Relaxed structures: CoAuCu

Biaxial strain was applied to CoAuCu in the (11-20) plane. Positive strain is tensile. The atoms and the rest of the lattice relaxed, so that the only stress is the imposed one.

CoAuCu (P3m1), spin-polarized, relaxed in r2SCAN (our DFT code):
{"group": "P3m1", "cell": {"a": 2.711, "c": 6.495}, "sites": [["Au", "1b", "1/3", "2/3", 0.6665], ["Co", "1a", 0, 0, 0.0155], ["Cu", "1c", "2/3", "1/3", 0.318]]}

CoAuCu (P3m1), spin-polarized, relaxed in PBEsol (our DFT code):
{"group": "P3m1", "cell": {"a": 2.695, "c": 6.35}, "sites": [["Au", "1b", "1/3", "2/3", 0.6679], ["Co", "1a", 0, 0, 0.0148], ["Cu", "1c", "2/3", "1/3", 0.3173]]}

CoAuCu (P3m1), spin-polarized, relaxed in r2SCAN+rVV10 (our DFT code):
{"group": "P3m1", "cell": {"a": 2.699, "c": 6.46}, "sites": [["Au", "1b", "1/3", "2/3", 0.6664], ["Co", "1a", 0, 0, 0.0153], ["Cu", "1c", "2/3", "1/3", 0.3183]]}

CoAuCu (P3m1), spin-polarized, relaxed in MS-B86bl (VASP):
{"group": "P3m1", "cell": {"a": 2.734, "c": 6.377}, "sites": [["Au", "1b", "1/3", "2/3", 0.6667], ["Co", "1a", 0, 0, 0.0139], ["Cu", "1c", "2/3", "1/3", 0.3194]]}

CoAuCu (P3m1), spin-polarized, relaxed in HISS (our DFT code):
{"group": "P3m1", "cell": {"a": 2.805, "c": 6.428}, "sites": [["Au", "1b", "1/3", "2/3", 0.6646], ["Co", "1a", 0, 0, 0.0128], ["Cu", "1c", "2/3", "1/3", 0.3225]]}

CoAuCu (P3m1), spin-polarized, relaxed in HSE06 (our DFT code):
{"group": "P3m1", "cell": {"a": 2.804, "c": 6.416}, "sites": [["Au", "1b", "1/3", "2/3", 0.6654], ["Co", "1a", 0, 0, 0.0131], ["Cu", "1c", "2/3", "1/3", 0.3215]]}

CoAuCu (P3m1), spin-polarized, relaxed in WC (SIESTA):
{"group": "P3m1", "cell": {"a": 2.711, "c": 6.373}, "sites": [["Au", "1b", "1/3", "2/3", 0.668], ["Co", "1a", 0, 0, 0.0156], ["Cu", "1c", "2/3", "1/3", 0.3164]]}

CoAuCu (P3m1), +1% biaxial strain in the (11-20) plane, spin-polarized, relaxed in r2SCAN (our DFT code):
{"group": "Cm", "cell": {"a": 4.742, "b": 2.687, "c": 6.56, "beta": 90.0}, "sites": [["Au", "2a", 0.1676, 0.5, 0.3333], ["Co", "2a", 0.0008, 0, 0.9844], ["Cu", "2a", 0.3316, 0, 0.6823]]}

CoAuCu (P3m1), +1% biaxial strain in the (11-20) plane, spin-polarized, relaxed in PBEsol (our DFT code):
{"group": "Cm", "cell": {"a": 4.714, "b": 2.669, "c": 6.413, "beta": 90.0}, "sites": [["Au", "2a", 0.1671, 0.5, 0.332], ["Co", "2a", 0.0006, 0, 0.9851], ["Cu", "2a", 0.3323, 0, 0.683]]}

CoAuCu (P3m1), +1% biaxial strain in the (11-20) plane, spin-polarized, relaxed in r2SCAN+rVV10 (our DFT code):
{"group": "Cm", "cell": {"a": 4.721, "b": 2.675, "c": 6.525, "beta": 90.0}, "sites": [["Au", "2a", 0.1675, 0.5, 0.3335], ["Co", "2a", 0.0008, 0, 0.9846], ["Cu", "2a", 0.3317, 0, 0.6819]]}

CoAuCu (P3m1), +1% biaxial strain in the (11-20) plane, spin-polarized, relaxed in HISS (our DFT code):
{"group": "Cm", "cell": {"a": 4.908, "b": 2.789, "c": 6.493, "beta": 90.0}, "sites": [["Au", "2a", 0.167, 0.5, 0.3353], ["Co", "2a", 0.0003, 0, 0.9872], ["Cu", "2a", 0.3327, 0, 0.6776]]}

CoAuCu (P3m1), +2% biaxial strain in the (11-20) plane, spin-polarized, relaxed in r2SCAN (our DFT code):
{"group": "Cm", "cell": {"a": 4.789, "b": 2.666, "c": 6.625, "beta": 90.0}, "sites": [["Au", "2a", 0.1686, 0.5, 0.3331], ["Co", "2a", 0.0015, 0, 0.9842], ["Cu", "2a", 0.33, 0, 0.6826]]}

CoAuCu (P3m1), +2% biaxial strain in the (11-20) plane, spin-polarized, relaxed in PBEsol (our DFT code):
{"group": "Cm", "cell": {"a": 4.761, "b": 2.647, "c": 6.477, "beta": 90.0}, "sites": [["Au", "2a", 0.1676, 0.5, 0.3318], ["Co", "2a", 0.0011, 0, 0.9849], ["Cu", "2a", 0.3312, 0, 0.6833]]}

CoAuCu (P3m1), +2% biaxial strain in the (11-20) plane, spin-polarized, relaxed in r2SCAN+rVV10 (our DFT code):
{"group": "Cm", "cell": {"a": 4.768, "b": 2.654, "c": 6.59, "beta": 90.0}, "sites": [["Au", "2a", 0.1684, 0.5, 0.3333], ["Co", "2a", 0.0014, 0, 0.9844], ["Cu", "2a", 0.3301, 0, 0.6822]]}

CoAuCu (P3m1), +2% biaxial strain in the (11-20) plane, spin-polarized, relaxed in HISS (our DFT code):
{"group": "Cm", "cell": {"a": 4.956, "b": 2.754, "c": 6.557, "beta": 90.0}, "sites": [["Au", "2a", 0.1716, 0.5, 0.3349], ["Co", "2a", 0.0025, 0, 0.9871], ["Cu", "2a", 0.3259, 0, 0.678]]}

CoAuCu (P3m1), +3% biaxial strain in the (11-20) plane, spin-polarized, relaxed in r2SCAN (our DFT code):
{"group": "Cm", "cell": {"a": 4.836, "b": 2.647, "c": 6.69, "beta": 90.0}, "sites": [["Au", "2a", 0.1696, 0.5, 0.3329], ["Co", "2a", 0.0022, 0, 0.9839], ["Cu", "2a", 0.3283, 0, 0.6832]]}

CoAuCu (P3m1), +3% biaxial strain in the (11-20) plane, spin-polarized, relaxed in PBEsol (our DFT code):
{"group": "Cm", "cell": {"a": 4.808, "b": 2.626, "c": 6.54, "beta": 90.0}, "sites": [["Au", "2a", 0.1683, 0.5, 0.3316], ["Co", "2a", 0.0017, 0, 0.9847], ["Cu", "2a", 0.33, 0, 0.6837]]}

CoAuCu (P3m1), +3% biaxial strain in the (11-20) plane, spin-polarized, relaxed in r2SCAN+rVV10 (our DFT code):
{"group": "Cm", "cell": {"a": 4.814, "b": 2.635, "c": 6.655, "beta": 90.0}, "sites": [["Au", "2a", 0.1694, 0.5, 0.3331], ["Co", "2a", 0.0021, 0, 0.9842], ["Cu", "2a", 0.3285, 0, 0.6827]]}

CoAuCu (P3m1), +3% biaxial strain in the (11-20) plane, spin-polarized, relaxed in MS-B86bl (VASP):
{"group": "Cm", "cell": {"a": 4.879, "b": 2.668, "c": 6.566, "beta": 90.0}, "sites": [["Au", "2a", 0.1678, 0.5, 0.3322], ["Co", "2a", 0.0021, 0, 0.9859], ["Cu", "2a", 0.3301, 0, 0.6819]]}

CoAuCu (P3m1), +3% biaxial strain in the (11-20) plane, spin-polarized, relaxed in HISS (our DFT code):
{"group": "Cm", "cell": {"a": 5.005, "b": 2.73, "c": 6.622, "beta": 90.0}, "sites": [["Au", "2a", 0.1711, 0.5, 0.3346], ["Co", "2a", 0.0028, 0, 0.9871], ["Cu", "2a", 0.326, 0, 0.6783]]}

CoAuCu (P3m1), +3% biaxial strain in the (11-20) plane, spin-polarized, relaxed in HSE06 (our DFT code):
{"group": "Cm", "cell": {"a": 5.003, "b": 2.712, "c": 6.607, "beta": 90.0}, "sites": [["Au", "2a", 0.1666, 0.5, 0.3334], ["Co", "2a", 0.0025, 0, 0.9878], ["Cu", "2a", 0.3309, 0, 0.6788]]}

CoAuCu (P3m1), +3% biaxial strain in the (11-20) plane, spin-polarized, relaxed in WC (SIESTA):
{"group": "Cm", "cell": {"a": 4.836, "b": 2.645, "c": 6.565, "beta": 90.0}, "sites": [["Au", "2a", 0.1671, 0.5, 0.3318], ["Co", "2a", 0.002, 0, 0.9842], ["Cu", "2a", 0.3308, 0, 0.684]]}

CoAuCu (P3m1), +3% biaxial strain in the (11-20) plane, other dimensions held, spin-polarized, relaxed in r2SCAN (our DFT code):
{"group": "Cm", "cell": {"a": 4.836, "b": 2.711, "c": 6.69, "beta": 90.0}, "sites": [["Au", "2a", 0.1688, 0.5, 0.3326], ["Co", "2a", 0.0012, 0, 0.9844], ["Cu", "2a", 0.33, 0, 0.683]]}

CoAuCu (P3m1), +3% biaxial strain in the (11-20) plane, other dimensions held, spin-polarized, relaxed in PBEsol (our DFT code):
{"group": "Cm", "cell": {"a": 4.808, "b": 2.695, "c": 6.54, "beta": 90.0}, "sites": [["Au", "2a", 0.1675, 0.5, 0.3314], ["Co", "2a", 0.0009, 0, 0.9849], ["Cu", "2a", 0.3316, 0, 0.6837]]}

CoAuCu (P3m1), +3% biaxial strain in the (11-20) plane, other dimensions held, spin-polarized, relaxed in r2SCAN+rVV10 (our DFT code):
{"group": "Cm", "cell": {"a": 4.814, "b": 2.699, "c": 6.655, "beta": 90.0}, "sites": [["Au", "2a", 0.1689, 0.5, 0.3329], ["Co", "2a", 0.0012, 0, 0.9846], ["Cu", "2a", 0.3299, 0, 0.6825]]}

CoAuCu (P3m1), +3% biaxial strain in the (11-20) plane, other dimensions held, spin-polarized, relaxed in HISS (our DFT code):
{"group": "Cm", "cell": {"a": 5.005, "b": 2.805, "c": 6.622, "beta": 90.0}, "sites": [["Au", "2a", 0.1723, 0.5, 0.335], ["Co", "2a", 0.0019, 0, 0.9875], ["Cu", "2a", 0.3258, 0, 0.6775]]}
